Relaxed structures: AuCuIn

In AuCuIn, every Au atom was replaced by Ni, Pd or Ag. Each began in the structure of AuCuIn, and the atoms and the lattice relaxed within its symmetry.

NiCuIn (P3m1), relaxed in PBE (GPAW):
{"group": "P3m1", "cell": {"a": 4.225, "c": 2.86}, "sites": [["Cu", "1a", 0, 0, 0.7539], ["In", "1c", "2/3", "1/3", 0.3402], ["Ni", "1b", "1/3", "2/3", 0.906]]}

AgCuIn (P3m1), unstable to distortion according to a learned potential, relaxed in PBE (GPAW):
{"group": "P3m1", "cell": {"a": 4.536, "c": 2.98}, "sites": [["Ag", "1b", "1/3", "2/3", 0.9744], ["Cu", "1a", 0, 0, 0.6278], ["In", "1c", "2/3", "1/3", 0.3977]]}

PdCuIn (P3m1), held on the lattice of AuCuIn, relaxed in PBE (GPAW):
{"group": "P3m1", "cell": {"a": 4.483, "c": 3.113}, "sites": [["Cu", "1a", 0, 0, 0.6716], ["In", "1c", "2/3", "1/3", 0.3705], ["Pd", "1b", "1/3", "2/3", 0.9579]]}
